Relaxed structures: GeTe

In GeTe, every Ge atom was replaced by Cd, Sn or Pb. Each began in the structure of GeTe, and the atoms and the lattice relaxed within its symmetry.

GeTe (R3m), relaxed in LDA:
{"group": "R3m", "cell": {"a": 4.131, "c": 10.362}, "sites": [["Ge", "3a", 0, 0, 0.0007], ["Te", "3a", 0, 0, 0.4783]]}

SnTe (R3m), relaxed in LDA:
{"group": "R3m", "cell": {"a": 4.409, "c": 10.798}, "sites": [["Sn", "3a", 0, 0, 0.99], ["Te", "3a", 0, 0, 0.489]]}

PbTe (Fm-3m), relaxed in LDA:
{"group": "Fm-3m", "cell": {"a": 6.379}, "sites": [["Pb", "4b", 0, 0, 0.5], ["Te", "4a", 0, 0, 0]]}

SnTe (R-3m), held on the lattice of GeTe, relaxed in LDA:
{"group": "R-3m", "cell": {"a": 4.132, "c": 10.396}, "sites": [["Sn", "3a", 0, 0, 0], ["Te", "3b", 0, 0, 0.5]]}
